Relaxed structures: InGaPAs

One point defect at a time was put into InGaPAs: As-on-P antisite; As vacancy; P-on-As antisite. The perfect cell has 32 atoms. Its lattice was held, and the atoms relaxed.

A neutral As-on-P antisite in InGaPAs (Pmm2), 32-atom cell, relaxed in r2SCAN:
{"group": "Fmm2", "cell": {"a": 16.25, "b": 16.354, "c": 11.643}, "sites": [["As", "4a", 0, 0, 0.2599], ["As", "16e", 0.1255, 0.1255, 0.4902], ["As", "16e", 0.1255, 0.1253, 0.9886], ["Ga", "8d", 0.1243, 0, 0.8711], ["Ga", "8d", 0.1286, 0, 0.3741], ["Ga", "16e", 0.1253, 0.25, 0.8708], ["In", "8c", 0, 0.1245, 0.6292], ["In", "8c", 0, 0.128, 0.1265], ["In", "16e", 0.2498, 0.1253, 0.1299], ["P", "4a", 0, 0, 0.76], ["P", "8b", 0.25, 0.25, 0.2601], ["P", "8c", 0, 0.2491, 0.7601], ["P", "8d", 0.2487, 0, 0.76]]}

A neutral As-on-P antisite in InGaPAs (Pmm2), 32-atom cell, relaxed in PBEsol:
{"group": "Fmm2", "cell": {"a": 16.203, "b": 16.31, "c": 11.595}, "sites": [["As", "4a", 0, 0, 0.26], ["As", "16e", 0.1255, 0.1256, 0.4903], ["As", "16e", 0.1256, 0.1253, 0.9887], ["Ga", "8d", 0.1243, 0, 0.871], ["Ga", "8d", 0.1288, 0, 0.3741], ["Ga", "16e", 0.1253, 0.25, 0.8706], ["In", "8c", 0, 0.1245, 0.6294], ["In", "8c", 0, 0.1281, 0.1266], ["In", "16e", 0.2498, 0.1253, 0.1301], ["P", "4a", 0, 0, 0.7598], ["P", "8b", 0.25, 0.25, 0.26], ["P", "8c", 0, 0.249, 0.76], ["P", "8d", 0.2486, 0, 0.7598]]}

A neutral As vacancy in InGaPAs (Pmm2), 32-atom cell, spin-polarized, relaxed in r2SCAN:
{"group": "Fmm2", "cell": {"a": 16.25, "b": 16.354, "c": 11.643}, "sites": [["As", "4a", 0, 0, 0.9919], ["As", "8b", 0.25, 0.25, 0.4881], ["As", "8c", 0, 0.2456, 0.4921], ["As", "8d", 0.2334, 0, 0.496], ["Ga", "8c", 0, 0.1271, 0.3611], ["Ga", "8c", 0, 0.1272, 0.8742], ["Ga", "16e", 0.2492, 0.1224, 0.3729], ["In", "8d", 0.092, 0, 0.6256], ["In", "8d", 0.1318, 0, 0.1247], ["In", "16e", 0.1263, 0.2465, 0.6312], ["P", "16e", 0.1243, 0.1223, 0.7626], ["P", "16e", 0.1264, 0.1246, 0.257]]}

A neutral As vacancy in InGaPAs (Pmm2), 32-atom cell, spin-polarized, relaxed in PBEsol:
{"group": "Fmm2", "cell": {"a": 16.203, "b": 16.31, "c": 11.595}, "sites": [["As", "4a", 0, 0, 0.9916], ["As", "8b", 0.25, 0.25, 0.488], ["As", "8c", 0, 0.2461, 0.4924], ["As", "8d", 0.2338, 0, 0.4963], ["Ga", "8c", 0, 0.1258, 0.3642], ["Ga", "8c", 0, 0.1271, 0.8733], ["Ga", "16e", 0.2495, 0.1223, 0.3724], ["In", "8d", 0.092, 0, 0.6229], ["In", "8d", 0.1314, 0, 0.1253], ["In", "16e", 0.1262, 0.2469, 0.6319], ["P", "16e", 0.1241, 0.1217, 0.7613], ["P", "16e", 0.1261, 0.1243, 0.2579]]}

A neutral P-on-As antisite in InGaPAs (Pmm2), 32-atom cell, relaxed in r2SCAN:
{"group": "Fmm2", "cell": {"a": 16.25, "b": 16.354, "c": 11.643}, "sites": [["As", "4a", 0, 0, 0.9894], ["As", "8b", 0.25, 0.25, 0.4895], ["As", "8c", 0, 0.249, 0.4893], ["As", "8d", 0.2494, 0, 0.4895], ["Ga", "8c", 0, 0.1217, 0.3743], ["Ga", "8c", 0, 0.1255, 0.871], ["Ga", "16e", 0.2499, 0.1247, 0.8708], ["In", "8d", 0.1223, 0, 0.6262], ["In", "8d", 0.1254, 0, 0.1294], ["In", "16e", 0.1247, 0.2496, 0.1299], ["P", "4a", 0, 0, 0.4892], ["P", "16e", 0.1245, 0.1245, 0.261], ["P", "16e", 0.1246, 0.1245, 0.759]]}

A neutral P-on-As antisite in InGaPAs (Pmm2), 32-atom cell, relaxed in PBEsol:
{"group": "Fmm2", "cell": {"a": 16.203, "b": 16.31, "c": 11.595}, "sites": [["As", "4a", 0, 0, 0.9895], ["As", "8b", 0.25, 0.25, 0.4896], ["As", "8c", 0, 0.2489, 0.4893], ["As", "8d", 0.2494, 0, 0.4896], ["Ga", "8c", 0, 0.1215, 0.3743], ["Ga", "8c", 0, 0.1255, 0.8708], ["Ga", "16e", 0.2498, 0.1247, 0.8706], ["In", "8d", 0.1222, 0, 0.6263], ["In", "8d", 0.1254, 0, 0.1296], ["In", "16e", 0.1246, 0.2496, 0.1301], ["P", "4a", 0, 0, 0.4894], ["P", "16e", 0.1245, 0.1245, 0.261], ["P", "16e", 0.1246, 0.1245, 0.7588]]}
